Monoclinic Hg3SbAs2P3 from first principles

This crystal was derived from HgAsP (R3m) by replacing 33.3% of the As by Sb in an ordered pattern.

Structure relaxed by rVV10 in our DFT code. Also run on that structure: the hybrid HSE06+D3(BJ) (VASP). Relaxed separately: r2SCAN+D3(BJ) (our DFT code).

Computing times, on virtual CPUs of a shared Intel Xeon server
Method | k-points | One run
rVV10 (our DFT code) | 7×7×5 | 4.3 min on 1 CPU
r2SCAN+D3(BJ) (our DFT code) | 7×7×5 | 3.3 min on 1 CPU
HSE06+D3(BJ) (VASP) | 6×6×6 | not given
One run is the wall time to compute the 9-atom cell from scratch, at fixed geometry with those k-points, plus any analysis of its bands, orbitals and charges, which differs between methods. HSE06+D3(BJ) (VASP) takes its exact exchange from every second k-point along each axis.

Spin-orbit coupling is left out of the properties listed below, though the crystal holds Hg and Sb. The formation energy's elemental references include orthorhombic P. The geometry comes from the rVV10 functional, which tends to make lattice constants too large, by up to about 3%.

The crystal is monoclinic, Cm (No. 8), with a = 6.199 Å, b = 10.738 Å, c = 7.670 Å, β = 105.7°. Its sites are P 4b (0.457, 0.3263, 0.392), 2a (0.477, 0, 0.389); Sb 2a (0.199, 0, 0.593); As 4b (0.189, 0.3340, 0.569); Hg 4b (0.157, 0.1735, 0.000), 2a (0.687, 0, 0.001).

At 0 K, rVV10 finds no imaginary vibration at the zone centre. In rVV10 it is unstable against its elements.

Property | Method and value
Band gap (eV) | rVV10 gives 0.07, HSE06+D3(BJ) gives 0.50, r2SCAN+D3(BJ) gives 0.27
Formation energy (eV/atom) | rVV10 gives 0.071, r2SCAN+D3(BJ) gives 0.083
Volume per atom (Å³) | rVV10 gives 27.31, r2SCAN+D3(BJ) gives 25.90
Bulk modulus (GPa) | r2SCAN+D3(BJ) gives 26
Shear modulus (GPa) | r2SCAN+D3(BJ) gives 14
Debye temperature from elasticity (K) | r2SCAN+D3(BJ) gives 162